Relaxed structures: Sr3Ga2As4

In Sr3Ga2As4, a fraction x of the Ga atoms was replaced by Al. Every composition used one cell of 9 atoms with 2 of these sites, and the atoms and the lattice relaxed.

Sr3AlGaAs4 (Cm), unstable to distortion according to a learned potential, relaxed in PBEsol (VASP):
{"group": "Cm", "cell": {"a": 13.967, "b": 4.176, "c": 9.652, "beta": 124.51}, "sites": [["Al", "2a", 0.1874, 0.5, 0.3487], ["As", "2a", 0.1015, 0, 0.402], ["As", "2a", 0.1852, 0.5, 0.098], ["As", "2a", 0.3133, 0, 0.903], ["As", "2a", 0.399, 0.5, 0.5953], ["Ga", "2a", 0.3149, 0, 0.6551], ["Sr", "2a", 0.1238, 0.5, 0.7394], ["Sr", "2a", 0.3757, 0, 0.2609], ["Sr", "2a", 0.4992, 0.5, 0.9976]]}
